Relaxed structures: Ta2CS2

Sheets with different numbers of (0001) layers were taken from layered Ta2CS2, stacked as in the bulk. Each sheet stands free in vacuum, and its atoms and in-plane lattice relaxed.

Ta2CS2 (P-3m1), relaxed in r2SCAN+D3(BJ):
{"group": "P-3m1", "cell": {"a": 3.269, "c": 8.566}, "sites": [["C", "1a", 0, 0, 0], ["S", "2d", "1/3", "2/3", 0.6747], ["Ta", "2d", "1/3", "2/3", 0.1377]]}

Ta2CS2 (P-3m1), relaxed in rVV10:
{"group": "P-3m1", "cell": {"a": 3.309, "c": 8.648}, "sites": [["C", "1a", 0, 0, 0], ["S", "2d", "1/3", "2/3", 0.6733], ["Ta", "2d", "1/3", "2/3", 0.1377]]}

Ta2CS2 (P-3m1), relaxed in r2SCAN+rVV10:
{"group": "P-3m1", "cell": {"a": 3.273, "c": 8.616}, "sites": [["C", "1a", 0, 0, 0], ["S", "2d", "1/3", "2/3", 0.6763], ["Ta", "2d", "1/3", "2/3", 0.1369]]}

A sheet of Ta2CS2 (P-3m1), 1 layer, relaxed in r2SCAN+D3(BJ):
5
Lattice="3.2732 0 0 -1.6366 2.8347 0 0 0 18.651" pbc="T T F"
S 1.637 0.945 6.538
Ta 0 1.89 8.144
C 0 0 9.326
Ta 1.637 0.945 10.507
S 0 1.89 12.113

A sheet of Ta2CS2 (P-3m1), 1 layer, relaxed in rVV10:
5
Lattice="3.3097 0 0 -1.6549 2.8663 0 0 0 18.651" pbc="T T F"
S 1.655 0.955 6.501
Ta 0 1.911 8.132
C 0 0 9.326
Ta 1.655 0.955 10.519
S 0 1.911 12.15

A sheet of Ta2CS2 (P-3m1), 1 layer, relaxed in r2SCAN+rVV10:
5
Lattice="3.2744 0 0 -1.6372 2.8357 0 0 0 18.651" pbc="T T F"
S 1.637 0.945 6.538
Ta 0 1.89 8.144
C 0 0 9.326
Ta 1.637 0.945 10.507
S 0 1.89 12.113

A sheet of Ta2CS2 (P-3m1), 2 layers, relaxed in r2SCAN+D3(BJ):
10
Lattice="3.2716 0 0 -1.6358 2.8333 0 0 0 27.2989" pbc="T T F"
S 1.636 0.944 6.569
Ta 0 1.889 8.175
C 0 0 9.356
Ta 1.636 0.944 10.54
S 0 1.889 12.142
S 1.636 0.944 15.157
Ta 0 1.889 16.759
C 0 0 17.943
Ta 1.636 0.944 19.124
S 0 1.889 20.73

A sheet of Ta2CS2 (P-3m1), 2 layers, relaxed in rVV10:
10
Lattice="3.3097 0 0 -1.6549 2.8663 0 0 0 27.2989" pbc="T T F"
S 1.655 0.955 6.495
Ta 0 1.911 8.126
C 0 0 9.318
Ta 1.655 0.955 10.513
S 0 1.911 12.143
S 1.655 0.955 15.156
Ta 0 1.911 16.786
C 0 0 17.981
Ta 1.655 0.955 19.173
S 0 1.911 20.804

A sheet of Ta2CS2 (P-3m1), 2 layers, relaxed in r2SCAN+rVV10:
10
Lattice="3.274 0 0 -1.637 2.8353 0 0 0 27.2989" pbc="T T F"
S 1.637 0.945 6.544
Ta 0 1.89 8.151
C 0 0 9.331
Ta 1.637 0.945 10.514
S 0 1.89 12.12
S 1.637 0.945 15.179
Ta 0 1.89 16.785
C 0 0 17.968
Ta 1.637 0.945 19.148
S 0 1.89 20.755

A sheet of Ta2CS2 (P-3m1), 3 layers, relaxed in r2SCAN+D3(BJ):
15
Lattice="3.2712 0 0 -1.6356 2.8329 0 0 0 35.9469" pbc="T T F"
S 1.636 0.944 6.596
Ta 0 1.889 8.202
C 0 0 9.383
Ta 1.636 0.944 10.567
S 0 1.889 12.17
S 1.636 0.944 15.188
Ta 0 1.889 16.791
C 0 0 17.973
Ta 1.636 0.944 19.156
S 0 1.889 20.759
S 1.636 0.944 23.777
Ta 0 1.889 25.38
C 0 0 26.564
Ta 1.636 0.944 27.744
S 0 1.889 29.351

A sheet of Ta2CS2 (P-3m1), 3 layers, relaxed in rVV10:
15
Lattice="3.3098 0 0 -1.6549 2.8664 0 0 0 35.9469" pbc="T T F"
S 1.655 0.955 6.49
Ta 0 1.911 8.121
C 0 0 9.313
Ta 1.655 0.955 10.508
S 0 1.911 12.138
S 1.655 0.955 15.15
Ta 0 1.911 16.78
C 0 0 17.973
Ta 1.655 0.955 19.167
S 0 1.911 20.797
S 1.655 0.955 23.809
Ta 0 1.911 25.439
C 0 0 26.634
Ta 1.655 0.955 27.826
S 0 1.911 29.457

A sheet of Ta2CS2 (P-3m1), 3 layers, relaxed in r2SCAN+rVV10:
15
Lattice="3.2739 0 0 -1.6369 2.8353 0 0 0 35.9469" pbc="T T F"
S 1.637 0.945 6.551
Ta 0 1.89 8.158
C 0 0 9.339
Ta 1.637 0.945 10.522
S 0 1.89 12.127
S 1.637 0.945 15.185
Ta 0 1.89 16.791
C 0 0 17.973
Ta 1.637 0.945 19.155
S 0 1.89 20.762
S 1.637 0.945 23.819
Ta 0 1.89 25.425
C 0 0 26.608
Ta 1.637 0.945 27.789
S 0 1.89 29.396
